Relaxed structures: ScSr2VO6

In ScSr2VO6, every Sc atom was replaced by Al, Ga, In or Lu. Each began in the structure of ScSr2VO6, and the atoms and the lattice relaxed within its symmetry.

GaSr2VO6 (P4/mmm), held on the lattice of ScSr2VO6, relaxed in PBE (VASP):
{"group": "P4/mmm", "cell": {"a": 4.014, "c": 7.915}, "sites": [["Ga", "1b", 0, 0, 0.5], ["O", "2e", 0, 0.5, 0.5], ["O", "2f", 0, 0.5, 0], ["O", "2g", 0, 0, 0.2307], ["Sr", "2h", 0.5, 0.5, 0.2638], ["V", "1a", 0, 0, 0]]}
